Relaxed structures: MgPb2SnS4

In MgPb2SnS4, every Mg atom was replaced by Zn, Cd or Hg. Each began in the structure of MgPb2SnS4, and the atoms and the lattice relaxed within its symmetry.

MgPb2SnS4 (C2/m), relaxed in r2SCAN (our DFT code):
{"group": "C2/m", "cell": {"a": 13.578, "b": 4.049, "c": 7.099, "beta": 100.58}, "sites": [["Mg", "2c", 0, 0, 0.5], ["Pb", "4i", 0.2457, 0.5, 0.7418], ["S", "4i", 0.11, 0.5, 0.3896], ["S", "4i", 0.1142, 0, 0.8473], ["Sn", "2b", 0, 0.5, 0]]}

MgPb2SnS4 (C2/m), relaxed in LDA (CP2K):
{"group": "C2/m", "cell": {"a": 13.272, "b": 3.979, "c": 6.931, "beta": 100.2}, "sites": [["Mg", "2c", 0, 0, 0.5], ["Pb", "4i", 0.2482, 0.5, 0.7443], ["S", "4i", 0.111, 0.5, 0.3874], ["S", "4i", 0.1173, 0, 0.854], ["Sn", "2b", 0, 0.5, 0]]}

ZnPb2SnS4 (C2/m), unstable to distortion according to a learned potential, relaxed in r2SCAN (our DFT code) (doubtful: it relaxed to a cell whose proportions differ from the given one's by over 8%):
{"group": "C2/m", "cell": {"a": 14.303, "b": 4.204, "c": 6.723, "beta": 101.35}, "sites": [["Pb", "4i", 0.2421, 0.5, 0.748], ["S", "4i", 0.0909, 0, 0.8064], ["S", "4i", 0.1391, 0.5, 0.364], ["Sn", "2b", 0, 0.5, 0], ["Zn", "2c", 0, 0, 0.5]]}

ZnPb2SnS4 (C2/m), unstable to distortion according to a learned potential, relaxed in LDA (CP2K):
{"group": "C2/m", "cell": {"a": 13.127, "b": 3.953, "c": 6.859, "beta": 100.72}, "sites": [["Pb", "4i", 0.249, 0, 0.2558], ["S", "4i", 0.1094, 0.5, 0.3943], ["S", "4i", 0.1114, 0, 0.8342], ["Sn", "2b", 0, 0.5, 0], ["Zn", "2c", 0, 0, 0.5]]}

CdPb2SnS4 (C2/m), relaxed in r2SCAN (our DFT code):
{"group": "C2/m", "cell": {"a": 13.644, "b": 4.099, "c": 7.121, "beta": 99.94}, "sites": [["Cd", "2c", 0, 0, 0.5], ["Pb", "4i", 0.2471, 0.5, 0.7442], ["S", "4i", 0.1132, 0.5, 0.384], ["S", "4i", 0.1184, 0, 0.8603], ["Sn", "2b", 0, 0.5, 0]]}

CdPb2SnS4 (C2/m), relaxed in LDA (CP2K):
{"group": "C2/m", "cell": {"a": 13.33, "b": 4.016, "c": 6.95, "beta": 99.59}, "sites": [["Cd", "2c", 0, 0, 0.5], ["Pb", "4i", 0.2488, 0.5, 0.7459], ["S", "4i", 0.1135, 0.5, 0.3826], ["S", "4i", 0.1205, 0, 0.8644], ["Sn", "2b", 0, 0.5, 0]]}

HgPb2SnS4 (C2/m), unstable to distortion according to a learned potential, relaxed in r2SCAN (our DFT code):
{"group": "C2/m", "cell": {"a": 13.664, "b": 4.07, "c": 7.198, "beta": 97.86}, "sites": [["Hg", "2c", 0, 0, 0.5], ["Pb", "4i", 0.2492, 0.5, 0.7475], ["S", "4i", 0.1084, 0.5, 0.3792], ["S", "4i", 0.1281, 0, 0.8863], ["Sn", "2b", 0, 0.5, 0]]}

HgPb2SnS4 (C2/m), unstable to distortion according to a learned potential, relaxed in LDA (CP2K):
{"group": "C2/m", "cell": {"a": 13.31, "b": 4.006, "c": 6.987, "beta": 98.19}, "sites": [["Hg", "2c", 0, 0, 0.5], ["Pb", "4i", 0.25, 0, 0.2525], ["S", "4i", 0.1107, 0.5, 0.3798], ["S", "4i", 0.1264, 0, 0.8803], ["Sn", "2b", 0, 0.5, 0]]}

CdPb2SnS4 (C2/m), held on the lattice of MgPb2SnS4, relaxed in PBEsol (our DFT code):
{"group": "C2/m", "cell": {"a": 13.425, "b": 4.013, "c": 7.009, "beta": 100.39}, "sites": [["Cd", "2c", 0, 0, 0.5], ["Pb", "4i", 0.2496, 0.5, 0.7461], ["S", "4i", 0.1124, 0.5, 0.3832], ["S", "4i", 0.119, 0, 0.862], ["Sn", "2b", 0, 0.5, 0]]}

CdPb2SnS4 (C2/m), held on the lattice of MgPb2SnS4, relaxed in r2SCAN (our DFT code):
{"group": "C2/m", "cell": {"a": 13.575, "b": 4.05, "c": 7.099, "beta": 100.58}, "sites": [["Cd", "2c", 0, 0, 0.5], ["Pb", "4i", 0.2481, 0.5, 0.7451], ["S", "4i", 0.1131, 0.5, 0.3837], ["S", "4i", 0.1186, 0, 0.8607], ["Sn", "2b", 0, 0.5, 0]]}

CdPb2SnS4 (C2/m), held on the lattice of MgPb2SnS4, relaxed in LDA (CP2K):
{"group": "C2/m", "cell": {"a": 13.273, "b": 3.979, "c": 6.93, "beta": 100.21}, "sites": [["Cd", "2c", 0, 0, 0.5], ["Pb", "4i", 0.2493, 0.5, 0.7463], ["S", "4i", 0.1137, 0.5, 0.3823], ["S", "4i", 0.1202, 0, 0.8641], ["Sn", "2b", 0, 0.5, 0]]}
